Sb2H8IBr (P4mm)

Sb2H8IBr was modelled from PH4Br (P4/nmm) by replacing P by Sb, then replacing 50% of the Br by I in an ordered pattern.

How was it computed?
The geometry is from HSE06+D3 (VASP, 520 eV cutoff) under symmetry constraints. Values from r2SCAN+D3(BJ) (VASP) follow a separate relaxation.

Computing times, on virtual CPUs of a shared Intel Xeon server
Method | k-points | One run
HSE06+D3 (VASP) | 2×2×3 | 4.6 min on 1 CPU
r2SCAN+D3(BJ) (VASP) | 4×4×6 | 2 min on 1 CPU
LAK (VASP) | 4×4×6 | 2.8 min on 1 CPU
DSH (VASP) | 3×3×3 | 2.6 min on 2 CPUs
RPA@r2SCAN (VASP) | n/a | 50 min on 16 CPUs
HSE06+BSE (VASP) | 4×4×5 | 8.9 min on 16 CPUs
One run is the wall time to compute the 12-atom cell from scratch, at fixed geometry with those k-points, plus any analysis of its bands, orbitals and charges, which differs between methods. One run of DSH (VASP) leaves out the run for its permittivity. Semilocal runs correct the energies, forces and stresses of HSE06+D3 (VASP) for a coarse k-mesh, and a single run's time leaves them out. The time of a method with +BSE in its name includes its semilocal bands and screening, but not the run whose gap it borrows. The RPA's time for a cell covers about twenty starts of its program, on the primitive cell and several k-meshes, which count as one run.

Spin-orbit coupling is left out of the properties listed below, though the crystal holds I and Sb. The formation energy's elemental references include the Br2 molecule and the I2 molecule. HSE06+D3 (VASP): In tests on layered crystals, this functional mostly had a layer's own lattice within 1%, but put the layers 2 to 3% too far apart. The HSE06+D3 k-mesh is coarse, which can put its gap about 0.1 eV off.

Where are the atoms?
Tetragonal, P4mm (No. 99), with a = 6.429 Å, c = 4.837 Å
H 4f (0.210, 1/2, 0.208), 4e (0, 0.290, 0.794)
Sb 2c (0, 1/2, 0.001)
I 1b (1/2, 1/2, 0.620)
Br 1a (0, 0, 0.367)

What is known of its stability?
At 0 K, rev-vdW-DF2 in the program VASP finds no imaginary vibration at the zone centre, though the machine-learned potential PET-OMAD-S+D3(BJ) finds a vibration that is very soft or unstable. In r2SCAN+D3(BJ) it is unstable against its elements. The RPA's numerical error is about 5 meV per atom in a crystal with a clear gap and 15 in one without, or at times three times that, so it doesn't resolve smaller differences. In RPA@r2SCAN (VASP), at the HSE06+D3 geometry, this crystal's formation energy from the elements is 0.124 eV/atom, and its energy of mixing from SbH4Br and SbH4I in the P4/nmm structure is 6.2 meV/atom.

What does the calculation predict?
Property | Method and value
Band gap (eV) | HSE06+D3 gives 3.96, r2SCAN+D3(BJ) gives 3.34
Formation energy (eV/atom) | r2SCAN+D3(BJ) gives 0.075
Volume per atom (Å³) | HSE06+D3 gives 16.66, r2SCAN+D3(BJ) gives 16.18
Bulk modulus (GPa) | HSE06+D3 gives 17, r2SCAN+D3(BJ) gives 18

In HSE06+D3 the gap is indirect. The machine-learned potential PET-OMAD-S+D3(BJ) disagrees on the volume per atom, giving 14.44 Å³. Local-orbital vdW-DF-C09 in the program SIESTA disagrees on the formation energy, giving −0.057 eV/atom. Excitons were added by the Bethe-Salpeter equation (HSE06+BSE, in VASP), on PBEsol bands moved rigidly to the gap of HSE06+D3. The equation's k-mesh and limited bands can put its refractive index 5% off, or 10% near the absorption edge. HSE06's gap is often 1 to 3 eV too narrow in a wide-gap crystal, and about 1 eV in a thin film, which puts the excitons too low by as much, and an index up to 15% too high. In HSE06+BSE, the mean refractive index at 589 nm is 2.44.